Relaxed structures: ZnAl2SnN4

In ZnAl2SnN4, every Sn atom was replaced by Si, Ge or Zr. Each began in the structure of ZnAl2SnN4, and the atoms and the lattice relaxed within its symmetry.

ZnAl2SnN4 (Pm), relaxed in HSE06 (our DFT code):
{"group": "Pm", "cell": {"a": 5.266, "b": 3.236, "c": 5.583, "beta": 90.01}, "sites": [["Al", "1a", 0.498, 0, 0.6782], ["Al", "1b", 0.5054, 0.5, 0.1559], ["N", "1a", 0.3972, 0, 0.001], ["N", "1a", 0.8571, 0, 0.6688], ["N", "1b", 0.3944, 0.5, 0.5028], ["N", "1b", 0.8594, 0.5, 0.1615], ["Sn", "1b", 0.9975, 0.5, 0.493], ["Zn", "1a", 0.0078, 0, 0.0055]]}

ZnAl2SnN4 (Pm), relaxed in LDA (GPAW):
{"group": "Pm", "cell": {"a": 5.222, "b": 3.208, "c": 5.522, "beta": 90.01}, "sites": [["Al", "1a", 0.4976, 0, 0.3216], ["Al", "1b", 0.504, 0.5, 0.8439], ["N", "1a", 0.3929, 0, 0.9981], ["N", "1a", 0.8588, 0, 0.3276], ["N", "1b", 0.3956, 0.5, 0.4976], ["N", "1b", 0.8611, 0.5, 0.8425], ["Sn", "1b", 0.9979, 0.5, 0.5078], ["Zn", "1a", 0.0089, 0, 0.9943]]}

ZnAl2SnN4 (Pm), relaxed in MS1 (VASP):
{"group": "Pm", "cell": {"a": 5.299, "b": 3.243, "c": 5.59, "beta": 90.08}, "sites": [["Al", "1a", 0.4977, 0, 0.3219], ["Al", "1b", 0.5045, 0.5, 0.8439], ["N", "1a", 0.3974, 0, 0.9986], ["N", "1a", 0.8549, 0, 0.3281], ["N", "1b", 0.3972, 0.5, 0.4976], ["N", "1b", 0.8574, 0.5, 0.8422], ["Sn", "1b", 0.998, 0.5, 0.5081], ["Zn", "1a", 0.0097, 0, 0.993]]}

ZnAl2SnN4 (Pm), relaxed in r2SCANh (our DFT code):
{"group": "Pm", "cell": {"a": 5.264, "b": 3.231, "c": 5.57, "beta": 90.01}, "sites": [["Al", "1a", 0.4981, 0, 0.6783], ["Al", "1b", 0.5052, 0.5, 0.1559], ["N", "1a", 0.3966, 0, 0.0011], ["N", "1a", 0.8567, 0, 0.6698], ["N", "1b", 0.395, 0.5, 0.5028], ["N", "1b", 0.8591, 0.5, 0.1604], ["Sn", "1b", 0.9977, 0.5, 0.4929], ["Zn", "1a", 0.0084, 0, 0.0055]]}

ZnAl2SiN4 (Pm), relaxed in HSE06 (our DFT code):
{"group": "Pm", "cell": {"a": 4.979, "b": 3.052, "c": 5.461, "beta": 90.28}, "sites": [["Al", "1a", 0.4918, 0, 0.3317], ["Al", "1b", 0.5046, 0.5, 0.8344], ["N", "1a", 0.4089, 0, 0.0047], ["N", "1a", 0.881, 0, 0.3623], ["N", "1b", 0.3538, 0.5, 0.5003], ["N", "1b", 0.8739, 0.5, 0.7955], ["Si", "1b", 0.9973, 0.5, 0.509], ["Zn", "1a", 0.0055, 0, 0.9955]]}

ZnAl2SiN4 (Pm), relaxed in LDA (GPAW):
{"group": "Pm", "cell": {"a": 4.96, "b": 3.038, "c": 5.401, "beta": 90.28}, "sites": [["Al", "1a", 0.4927, 0, 0.3312], ["Al", "1b", 0.5039, 0.5, 0.8347], ["N", "1a", 0.4035, 0, 0.0036], ["N", "1a", 0.8815, 0, 0.3592], ["N", "1b", 0.3554, 0.5, 0.5002], ["N", "1b", 0.8752, 0.5, 0.8001], ["Si", "1b", 0.9981, 0.5, 0.5085], ["Zn", "1a", 0.0064, 0, 0.9958]]}

ZnAl2SiN4 (Pm), relaxed in MS1 (VASP):
{"group": "Pm", "cell": {"a": 4.998, "b": 3.057, "c": 5.47, "beta": 90.28}, "sites": [["Al", "1a", 0.4917, 0, 0.3316], ["Al", "1b", 0.5045, 0.5, 0.8345], ["N", "1a", 0.409, 0, 0.0046], ["N", "1a", 0.8801, 0, 0.3624], ["N", "1b", 0.3539, 0.5, 0.5005], ["N", "1b", 0.8732, 0.5, 0.7956], ["Si", "1b", 0.9977, 0.5, 0.509], ["Zn", "1a", 0.0066, 0, 0.9952]]}

ZnAl2SiN4 (Pm), relaxed in r2SCANh (our DFT code):
{"group": "Pm", "cell": {"a": 4.974, "b": 3.048, "c": 5.449, "beta": 90.27}, "sites": [["Al", "1a", 0.4918, 0, 0.3315], ["Al", "1b", 0.5046, 0.5, 0.8345], ["N", "1a", 0.4083, 0, 0.0045], ["N", "1a", 0.8809, 0, 0.362], ["N", "1b", 0.354, 0.5, 0.5002], ["N", "1b", 0.874, 0.5, 0.7959], ["Si", "1b", 0.9975, 0.5, 0.5089], ["Zn", "1a", 0.0056, 0, 0.9958]]}

ZnAl2GeN4 (Pm), relaxed in HSE06 (our DFT code):
{"group": "Pm", "cell": {"a": 5.084, "b": 3.117, "c": 5.503, "beta": 90.04}, "sites": [["Al", "1a", 0.4935, 0, 0.3281], ["Al", "1b", 0.5043, 0.5, 0.838], ["Ge", "1b", 0.9971, 0.5, 0.5084], ["N", "1a", 0.4045, 0, 0.0027], ["N", "1a", 0.8718, 0, 0.3497], ["N", "1b", 0.3695, 0.5, 0.4997], ["N", "1b", 0.8687, 0.5, 0.8116], ["Zn", "1a", 0.0074, 0, 0.9952]]}

ZnAl2GeN4 (Pm), relaxed in LDA (GPAW):
{"group": "Pm", "cell": {"a": 5.059, "b": 3.1, "c": 5.448, "beta": 90.03}, "sites": [["Al", "1a", 0.4938, 0, 0.3274], ["Al", "1b", 0.5032, 0.5, 0.8382], ["Ge", "1b", 0.9979, 0.5, 0.5085], ["N", "1a", 0.3994, 0, 0.0017], ["N", "1a", 0.8723, 0, 0.3453], ["N", "1b", 0.3719, 0.5, 0.4998], ["N", "1b", 0.8699, 0.5, 0.8172], ["Zn", "1a", 0.0084, 0, 0.9953]]}

ZnAl2GeN4 (Pm), relaxed in MS1 (VASP):
{"group": "Pm", "cell": {"a": 5.103, "b": 3.119, "c": 5.503, "beta": 90.09}, "sites": [["Al", "1a", 0.4928, 0, 0.328], ["Al", "1b", 0.5042, 0.5, 0.8375], ["Ge", "1b", 0.9974, 0.5, 0.5083], ["N", "1a", 0.4048, 0, 0.0022], ["N", "1a", 0.8705, 0, 0.3498], ["N", "1b", 0.3692, 0.5, 0.4995], ["N", "1b", 0.8681, 0.5, 0.8124], ["Zn", "1a", 0.0098, 0, 0.9957]]}

ZnAl2GeN4 (Pm), relaxed in r2SCANh (our DFT code):
{"group": "Pm", "cell": {"a": 5.078, "b": 3.111, "c": 5.49, "beta": 90.03}, "sites": [["Al", "1a", 0.4935, 0, 0.3279], ["Al", "1b", 0.5042, 0.5, 0.838], ["Ge", "1b", 0.9973, 0.5, 0.5085], ["N", "1a", 0.404, 0, 0.0026], ["N", "1a", 0.8717, 0, 0.3492], ["N", "1b", 0.3697, 0.5, 0.4997], ["N", "1b", 0.8687, 0.5, 0.812], ["Zn", "1a", 0.0077, 0, 0.9954]]}

ZnAl2ZrN4 (Pm), relaxed in HSE06 (our DFT code):
{"group": "Pm", "cell": {"a": 5.292, "b": 3.284, "c": 5.521, "beta": 90.46}, "sites": [["Al", "1a", 0.4996, 0, 0.6744], ["Al", "1b", 0.5047, 0.5, 0.1541], ["N", "1a", 0.397, 0, 0.0006], ["N", "1a", 0.8543, 0, 0.6677], ["N", "1b", 0.3988, 0.5, 0.4998], ["N", "1b", 0.8596, 0.5, 0.1631], ["Zn", "1a", 0.0091, 0, 0.0084], ["Zr", "1b", 0.9937, 0.5, 0.4985]]}

ZnAl2ZrN4 (Pm), relaxed in LDA (GPAW):
{"group": "Pm", "cell": {"a": 5.235, "b": 3.248, "c": 5.446, "beta": 90.49}, "sites": [["Al", "1a", 0.4987, 0, 0.6736], ["Al", "1b", 0.5033, 0.5, 0.1536], ["N", "1a", 0.3929, 0, 0.0011], ["N", "1a", 0.8563, 0, 0.6712], ["N", "1b", 0.3995, 0.5, 0.4992], ["N", "1b", 0.8614, 0.5, 0.1596], ["Zn", "1a", 0.0102, 0, 0.0096], ["Zr", "1b", 0.9944, 0.5, 0.4987]]}

ZnAl2ZrN4 (Pm), relaxed in MS1 (VASP):
{"group": "Pm", "cell": {"a": 5.328, "b": 3.285, "c": 5.511, "beta": 90.36}, "sites": [["Al", "1a", 0.4991, 0, 0.6744], ["Al", "1b", 0.5047, 0.5, 0.1553], ["N", "1a", 0.3976, 0, 0.0018], ["N", "1a", 0.852, 0, 0.6679], ["N", "1b", 0.3987, 0.5, 0.5004], ["N", "1b", 0.8579, 0.5, 0.1611], ["Zn", "1a", 0.0124, 0, 0.0076], ["Zr", "1b", 0.9944, 0.5, 0.498]]}

ZnAl2ZrN4 (Pm), relaxed in r2SCANh (our DFT code):
{"group": "Pm", "cell": {"a": 5.292, "b": 3.278, "c": 5.508, "beta": 90.47}, "sites": [["Al", "1a", 0.4997, 0, 0.6745], ["Al", "1b", 0.5045, 0.5, 0.154], ["N", "1a", 0.3961, 0, 0.0007], ["N", "1a", 0.8538, 0, 0.6693], ["N", "1b", 0.4001, 0.5, 0.4998], ["N", "1b", 0.8591, 0.5, 0.1614], ["Zn", "1a", 0.0094, 0, 0.0085], ["Zr", "1b", 0.994, 0.5, 0.4984]]}

ZnAl2GeN4 (Pm), held on the lattice of ZnAl2SnN4, relaxed in HSE06 (our DFT code):
{"group": "Pm", "cell": {"a": 5.266, "b": 3.236, "c": 5.583, "beta": 90.01}, "sites": [["Al", "1a", 0.4928, 0, 0.6713], ["Al", "1b", 0.5072, 0.5, 0.1608], ["Ge", "1b", 0.9965, 0.5, 0.4908], ["N", "1a", 0.4067, 0, 0.9992], ["N", "1a", 0.8705, 0, 0.6467], ["N", "1b", 0.3663, 0.5, 0.5019], ["N", "1b", 0.8684, 0.5, 0.1876], ["Zn", "1a", 0.0085, 0, 0.0084]]}

ZnAl2GeN4 (Pm), held on the lattice of ZnAl2SnN4, relaxed in LDA (GPAW):
{"group": "Pm", "cell": {"a": 5.222, "b": 3.208, "c": 5.522, "beta": 90.01}, "sites": [["Al", "1a", 0.4932, 0, 0.3281], ["Al", "1b", 0.5054, 0.5, 0.8393], ["Ge", "1b", 0.9976, 0.5, 0.5091], ["N", "1a", 0.4013, 0, 0.9999], ["N", "1a", 0.8713, 0, 0.3486], ["N", "1b", 0.369, 0.5, 0.4983], ["N", "1b", 0.8697, 0.5, 0.8178], ["Zn", "1a", 0.0093, 0, 0.9922]]}

ZnAl2GeN4 (Pm), held on the lattice of ZnAl2SnN4, relaxed in MS1 (VASP):
{"group": "Pm", "cell": {"a": 5.299, "b": 3.243, "c": 5.591, "beta": 90.08}, "sites": [["Al", "1a", 0.4921, 0, 0.3296], ["Al", "1b", 0.5073, 0.5, 0.8396], ["Ge", "1b", 0.9953, 0.5, 0.5084], ["N", "1a", 0.4079, 0, 0.0012], ["N", "1a", 0.8688, 0, 0.3518], ["N", "1b", 0.3669, 0.5, 0.4989], ["N", "1b", 0.8678, 0.5, 0.8125], ["Zn", "1a", 0.0107, 0, 0.9914]]}

ZnAl2GeN4 (Pm), held on the lattice of ZnAl2SnN4, relaxed in r2SCANh (our DFT code):
{"group": "Pm", "cell": {"a": 5.264, "b": 3.231, "c": 5.57, "beta": 90.01}, "sites": [["Al", "1a", 0.4928, 0, 0.6714], ["Al", "1b", 0.507, 0.5, 0.1608], ["Ge", "1b", 0.9968, 0.5, 0.4907], ["N", "1a", 0.4061, 0, 0.9994], ["N", "1a", 0.8703, 0, 0.6474], ["N", "1b", 0.3666, 0.5, 0.5019], ["N", "1b", 0.8683, 0.5, 0.187], ["Zn", "1a", 0.0089, 0, 0.0082]]}
